Relaxed structures: Sr2PtCu3Ge4

In Sr2PtCu3Ge4, one Ge atom in 12 (site 3 of 3) was replaced by Al or Bi. All runs used one cell of 30 atoms, in which the atoms and the lattice relaxed.

Sr2PtCu3Ge4 (C222), relaxed in r2SCAN:
{"group": "C222", "cell": {"a": 6.069, "b": 6.12, "c": 10.12}, "sites": [["Cu", "2b", 0, 0.5, 0], ["Cu", "4k", 0.25, 0.25, 0.6264], ["Ge", "2c", 0, 0.5, 0.5], ["Ge", "2d", 0, 0, 0.5], ["Ge", "4k", 0.25, 0.25, 0.8737], ["Pt", "2a", 0, 0, 0], ["Sr", "4k", 0.25, 0.25, 0.2508]]}

Sr2PtCu3Ge4 (C222), relaxed in PBEsol:
{"group": "C222", "cell": {"a": 6.027, "b": 6.064, "c": 10.045}, "sites": [["Cu", "2b", 0, 0.5, 0], ["Cu", "4k", 0.25, 0.25, 0.6271], ["Ge", "2c", 0, 0.5, 0.5], ["Ge", "2d", 0, 0, 0.5], ["Ge", "4k", 0.25, 0.25, 0.8721], ["Pt", "2a", 0, 0, 0], ["Sr", "4k", 0.25, 0.25, 0.2507]]}

Sr2PtCu3Ge4 (C222), relaxed in HSEsol:
{"group": "C222", "cell": {"a": 5.987, "b": 6.087, "c": 10.101}, "sites": [["Cu", "2b", 0, 0.5, 0], ["Cu", "4k", 0.25, 0.25, 0.6293], ["Ge", "2c", 0, 0.5, 0.5], ["Ge", "2d", 0, 0, 0.5], ["Ge", "4k", 0.25, 0.25, 0.8756], ["Pt", "2a", 0, 0, 0], ["Sr", "4k", 0.25, 0.25, 0.2503]]}

Sr2PtCu3Ge4 (C222), relaxed in HSE06:
{"group": "C222", "cell": {"a": 6.054, "b": 6.169, "c": 10.214}, "sites": [["Cu", "2b", 0, 0.5, 0], ["Cu", "4k", 0.25, 0.25, 0.6295], ["Ge", "2c", 0, 0.5, 0.5], ["Ge", "2d", 0, 0, 0.5], ["Ge", "4k", 0.25, 0.25, 0.877], ["Pt", "2a", 0, 0, 0], ["Sr", "4k", 0.25, 0.25, 0.2497]]}

Al substituting for Ge (site 3 of 3) in Sr2PtCu3Ge4 (C222), 1 in 12, relaxed in r2SCAN:
30
Lattice="4.3047 4.2794 0 -8.6716 4.3418 0 0 0 10.1499" pbc="T T T"
Cu -2.331 2.208 0.049
Pt -0.078 4.367 0.016
Cu -6.361 6.434 0.049
Pt -4.309 8.555 0.016
Ge 2.142 4.29 1.21
Ge -6.478 4.322 1.293
Ge -2.214 4.32 1.293
Sr -0.01 2.15 2.504
Sr -4.343 6.469 2.572
Sr -0.044 6.453 2.572
Cu -6.52 4.347 3.801
Cu -2.172 4.295 3.801
Cu 2.142 4.29 3.752
Ge -0.019 0.03 5.067
Ge -2.139 2.14 5.077
Ge 2.118 2.16 5.077
Ge -4.346 4.321 5.06
Ge -0.001 4.27 5.067
Ge -2.194 6.461 5.063
Cu -0.022 6.443 6.314
Cu -4.365 6.479 6.314
Cu -0.01 2.15 6.445
Sr -6.509 4.327 7.57
Sr -2.183 4.315 7.57
Sr 2.142 4.29 7.628
Ge -4.375 2.202 8.801
Ge -4.317 6.44 8.801
Al -0.01 2.15 9.075
Pt -4.346 4.321 10.126
Cu -2.194 6.461 10.118

Al substituting for Ge (site 3 of 3) in Sr2PtCu3Ge4 (C222), 1 in 12, relaxed in PBEsol:
30
Lattice="4.2703 4.2476 0 -8.5929 4.3001 0 0 0 10.0793" pbc="T T T"
Cu -2.308 2.188 0.047
Pt -0.074 4.344 0.016
Cu -6.302 6.377 0.047
Pt -4.266 8.468 0.016
Ge 2.126 4.256 1.22
Ge -6.417 4.28 1.304
Ge -2.193 4.285 1.304
Sr -0.009 2.133 2.479
Sr -4.302 6.413 2.557
Sr -0.038 6.4 2.557
Cu 2.126 4.256 3.714
Cu -6.461 4.307 3.767
Cu -2.149 4.258 3.767
Ge -0.02 0.032 5.032
Ge -2.118 2.12 5.042
Ge 2.1 2.145 5.042
Ge 0.002 4.233 5.032
Ge -4.305 4.283 5.024
Ge -2.17 6.406 5.028
Cu -4.323 6.423 6.275
Cu -0.018 6.389 6.275
Cu -0.009 2.133 6.41
Sr -6.45 4.289 7.517
Sr -2.161 4.276 7.517
Sr 2.126 4.256 7.579
Ge -4.336 2.183 8.719
Ge -4.274 6.383 8.719
Al -0.009 2.133 8.994
Pt -4.305 4.283 10.057
Cu -2.17 6.406 10.052

Al substituting for Ge (site 3 of 3) in Sr2PtCu3Ge4 (C222), 1 in 12, relaxed in HSEsol:
30
Lattice="4.2427 4.2159 0 -8.6273 4.3585 0 0 0 10.1223" pbc="T T T"
Pt -0.14 4.379 0.023
Pt -4.292 8.459 0.023
Cu -2.386 2.229 0.062
Cu -6.288 6.393 0.062
Ge 2.098 4.24 1.139
Ge -6.434 4.315 1.283
Ge -2.241 4.307 1.283
Sr -0.024 2.132 2.48
Sr -4.345 6.44 2.571
Sr -0.086 6.398 2.571
Cu 2.098 4.24 3.678
Cu -2.178 4.269 3.77
Cu -6.497 4.353 3.77
Ge -4.337 4.311 5.047
Ge -0.033 0.046 5.051
Ge -2.118 2.122 5.061
Ge 2.071 2.141 5.061
Ge -0.014 4.217 5.051
Ge -2.216 6.419 5.051
Cu -0.053 6.38 6.308
Cu -4.379 6.458 6.308
Cu -0.024 2.132 6.487
Sr -6.488 4.335 7.543
Sr -2.186 4.287 7.543
Sr 2.098 4.24 7.631
Ge -4.376 2.231 8.767
Ge -4.298 6.391 8.767
Al -0.024 2.132 9.147
Pt -4.337 4.311 10.09
Cu -2.216 6.419 10.082

Al substituting for Ge (site 3 of 3) in Sr2PtCu3Ge4 (C222), 1 in 12, relaxed in HSE06:
30
Lattice="4.2978 4.2656 0 -8.736 4.4067 0 0 0 10.2399" pbc="T T T"
Pt -0.137 4.417 0.023
Pt -4.348 8.568 0.023
Cu -2.407 2.252 0.059
Cu -6.376 6.468 0.059
Ge 2.125 4.289 1.14
Ge -6.518 4.365 1.28
Ge -2.265 4.354 1.28
Sr -0.023 2.156 2.507
Sr -4.398 6.513 2.596
Sr -0.087 6.472 2.596
Cu 2.125 4.289 3.72
Cu -2.206 4.317 3.812
Cu -6.577 4.402 3.812
Ge -0.033 0.049 5.109
Ge -2.141 2.145 5.122
Ge 2.094 2.167 5.122
Ge -0.013 4.264 5.109
Ge -4.391 4.36 5.106
Ge -2.243 6.492 5.113
Cu -4.435 6.531 6.385
Cu -0.05 6.454 6.385
Cu -0.023 2.156 6.573
Sr -2.213 4.338 7.637
Sr -6.57 4.381 7.637
Sr 2.125 4.289 7.725
Ge -4.43 2.254 8.886
Ge -4.353 6.466 8.886
Al -0.023 2.156 9.257
Pt -4.391 4.36 10.206
Cu -2.243 6.492 10.198

Bi substituting for Ge (site 3 of 3) in Sr2PtCu3Ge4 (C222), 1 in 12, relaxed in r2SCAN:
30
Lattice="4.3428 4.3912 0 -8.6816 4.387 0 0 0 10.1367" pbc="T T T"
Cu -2.475 2.266 0.097
Pt -0.07 4.741 0.089
Cu -6.205 6.511 0.097
Pt -4.267 8.427 0.089
Ge 2.172 4.39 1.212
Ge -6.475 4.383 1.315
Ge -2.205 4.393 1.315
Sr 0.001 2.195 2.495
Sr -4.349 2.216 2.616
Sr -4.332 6.56 2.616
Cu -6.52 4.391 3.818
Cu -2.16 4.386 3.818
Cu 2.172 4.39 3.755
Ge -2.172 2.169 5.037
Ge 2.174 2.22 5.037
Ge -4.34 4.388 5.069
Ge 0.026 4.393 5.06
Ge 4.318 4.388 5.06
Ge -2.169 6.584 5.061
Cu 0.001 2.195 6.21
Cu -4.334 2.198 6.294
Cu -4.347 6.578 6.294
Sr -6.523 4.386 7.555
Sr -2.157 4.39 7.555
Sr 2.172 4.39 7.635
Ge -4.411 2.301 8.74
Ge -4.269 6.475 8.74
Bi 0.001 2.195 8.997
Pt -4.34 4.388 10.113
Cu -2.169 6.584 10.13

Bi substituting for Ge (site 3 of 3) in Sr2PtCu3Ge4 (C222), 1 in 12, relaxed in PBEsol:
30
Lattice="4.3033 4.3462 0 -8.6181 4.3573 0 0 0 10.0632" pbc="T T T"
Cu -2.458 2.258 0.093
Pt -0.081 4.693 0.087
Cu -6.164 6.449 0.093
Pt -4.238 8.361 0.087
Ge 2.15 4.348 1.207
Ge -6.423 4.344 1.329
Ge -2.198 4.363 1.329
Sr -0.002 2.175 2.469
Sr -4.316 2.201 2.599
Sr -4.306 6.507 2.599
Cu 2.15 4.348 3.709
Cu -2.147 4.348 3.786
Cu -6.475 4.36 3.786
Ge -2.15 2.151 4.999
Ge 2.146 2.199 4.999
Ge 0.022 4.346 5.022
Ge -4.311 4.354 5.031
Ge 4.277 4.351 5.022
Ge -2.159 6.527 5.024
Cu -4.298 2.179 6.246
Cu -0.002 2.175 6.195
Cu -4.324 6.528 6.246
Sr -6.476 4.355 7.499
Sr -2.146 4.352 7.499
Sr 2.15 4.348 7.582
Ge -4.385 2.287 8.655
Ge -4.237 6.421 8.655
Bi -0.002 2.175 8.935
Pt -4.311 4.354 10.043
Cu -2.159 6.527 10.059

Bi substituting for Ge (site 3 of 3) in Sr2PtCu3Ge4 (C222), 1 in 12, relaxed in HSEsol:
30
Lattice="4.2908 4.3441 0 -8.598 4.36 0 0 0 10.1113" pbc="T T T"
Cu -2.156 6.527 0.004
Cu -2.442 2.251 0.089
Pt -0.084 4.691 0.082
Cu -6.162 6.458 0.089
Pt -4.229 8.362 0.082
Ge 2.143 4.347 1.171
Ge -6.412 4.352 1.301
Ge -2.192 4.357 1.301
Sr -0.003 2.175 2.491
Sr -4.3 2.201 2.602
Sr -4.303 6.508 2.602
Cu 2.143 4.347 3.703
Cu -2.141 4.347 3.784
Cu -6.462 4.362 3.784
Ge -2.152 2.146 5.025
Ge 2.146 2.203 5.025
Ge -2.156 6.527 5.046
Ge 4.261 4.342 5.051
Ge -4.302 4.355 5.056
Ge 0.025 4.351 5.051
Cu -0.003 2.175 6.236
Cu -4.29 2.185 6.304
Cu -4.313 6.524 6.304
Sr -6.463 4.358 7.539
Sr -2.14 4.351 7.539
Sr 2.143 4.347 7.63
Ge -4.367 2.289 8.735
Ge -4.237 6.42 8.735
Bi -0.003 2.175 8.995
Pt -4.302 4.355 10.09

Bi substituting for Ge (site 3 of 3) in Sr2PtCu3Ge4 (C222), 1 in 12, relaxed in HSE06:
30
Lattice="4.355 4.4111 0 -8.7027 4.4036 0 0 0 10.2163" pbc="T T T"
Cu -2.173 6.612 0.007
Cu -2.469 2.268 0.09
Pt -0.068 4.762 0.082
Cu -6.231 6.544 0.09
Pt -4.277 8.462 0.082
Ge 2.179 4.41 1.173
Ge -6.496 4.406 1.29
Ge -2.204 4.407 1.29
Sr 0.001 2.204 2.521
Sr -4.354 2.226 2.623
Sr -4.347 6.586 2.623
Cu 2.179 4.41 3.74
Cu -6.541 4.41 3.819
Cu -2.159 4.402 3.819
Ge -2.184 2.169 5.079
Ge 2.186 2.239 5.079
Ge -4.35 4.406 5.108
Ge 0.036 4.418 5.106
Ge 4.322 4.402 5.106
Ge -2.173 6.612 5.098
Cu 0.001 2.204 6.288
Cu -4.346 2.211 6.377
Cu -4.354 6.601 6.377
Sr -6.54 4.406 7.622
Sr -2.16 4.406 7.622
Sr 2.179 4.41 7.716
Ge -4.421 2.315 8.844
Ge -4.279 6.497 8.844
Bi 0.001 2.204 9.099
Pt -4.35 4.406 10.196
